Computed properties of TaW3Se8 (Imm2)

The starting structure is that of WSe2 (P6_3/mmc), with 1/4 of the W replaced by Ta in one ordered arrangement.

The geometry is from rev-vdW-DF2 (VASP, 450 eV cutoff) under symmetry constraints.

Computing times, on virtual CPUs of a shared server
Method | k-points | One run
rev-vdW-DF2 (VASP) | 9×9×9 | 2 min on 12 CPUs
r2SCAN+rVV10 (VASP) | 9×9×9 | 3.4 min on 16 CPUs
One run is the wall time to compute the 12-atom cell from scratch, at fixed geometry with those k-points, plus any analysis of its bands, orbitals and charges, which differs between methods.

The density of states is a broadened average over interpolated bands, and can be 20% or more from the value at the Fermi level itself. The orbitals' densities at the program's own Fermi level add up to more than the rev-vdW-DF2 density of states. Two such values in three are over 10% too low, and some by half.

Property | rev-vdW-DF2
Formation energy (eV/atom) | −0.608
Volume per atom (Å³) | 20.89
Density of states within 0.4 eV of E_F (states/eV per atom) | 0.26

It has no band gap in rev-vdW-DF2, and the states at the Fermi level are mainly W d, Ta d and Se p. The tight-binding model GFN1-xTB disagrees on the volume per atom, giving 18.52 Å³.

data_TaW3Se8
_symmetry_space_group_name_H-M 'Imm2'
_symmetry_Int_Tables_number 44
_cell_length_a 3.342
_cell_length_b 25.926
_cell_length_c 5.787
_cell_angle_alpha 90
_cell_angle_beta 90
_cell_angle_gamma 90
loop_
_atom_site_label
_atom_site_fract_x
_atom_site_fract_y
_atom_site_fract_z
Se1 0 0.0664 0.3357
Se2 0 0.1855 0.6667
Se3 0 0.3145 0.6667
Se4 0 0.4358 0.3306
Ta1 0.5 0 0.1739
W1 0 0 0.6603
W2 0 0.25 0.3333